Relaxed structures: BaZrO3

Hydrostatic pressure was applied to BaZrO3. The atoms and the lattice relaxed at each pressure.

BaZrO3 (Pm-3m), at 1.5 GPa, relaxed in PBE (VASP):
{"group": "Pm-3m", "cell": {"a": 4.214}, "sites": [["Ba", "1b", 0.5, 0.5, 0.5], ["O", "3d", 0, 0, 0.5], ["Zr", "1a", 0, 0, 0]]}

BaZrO3 (Pm-3m), at 1.5 GPa, relaxed in LDA (Quantum ESPRESSO):
{"group": "Pm-3m", "cell": {"a": 4.142}, "sites": [["Ba", "1b", 0.5, 0.5, 0.5], ["O", "3d", 0, 0, 0.5], ["Zr", "1a", 0, 0, 0]]}

BaZrO3 (Pm-3m), at 3 GPa, relaxed in PBE (VASP):
{"group": "Pm-3m", "cell": {"a": 4.201}, "sites": [["Ba", "1b", 0.5, 0.5, 0.5], ["O", "3d", 0, 0, 0.5], ["Zr", "1a", 0, 0, 0]]}

BaZrO3 (Pm-3m), at 3 GPa, relaxed in LDA (Quantum ESPRESSO):
{"group": "Pm-3m", "cell": {"a": 4.13}, "sites": [["Ba", "1b", 0.5, 0.5, 0.5], ["O", "3d", 0, 0, 0.5], ["Zr", "1a", 0, 0, 0]]}

BaZrO3 (Pm-3m), at 4.5 GPa, relaxed in PBE (VASP):
{"group": "Pm-3m", "cell": {"a": 4.189}, "sites": [["Ba", "1b", 0.5, 0.5, 0.5], ["O", "3d", 0, 0, 0.5], ["Zr", "1a", 0, 0, 0]]}

BaZrO3 (Pm-3m), at 4.5 GPa, relaxed in LDA (Quantum ESPRESSO):
{"group": "Pm-3m", "cell": {"a": 4.12}, "sites": [["Ba", "1b", 0.5, 0.5, 0.5], ["O", "3d", 0, 0, 0.5], ["Zr", "1a", 0, 0, 0]]}
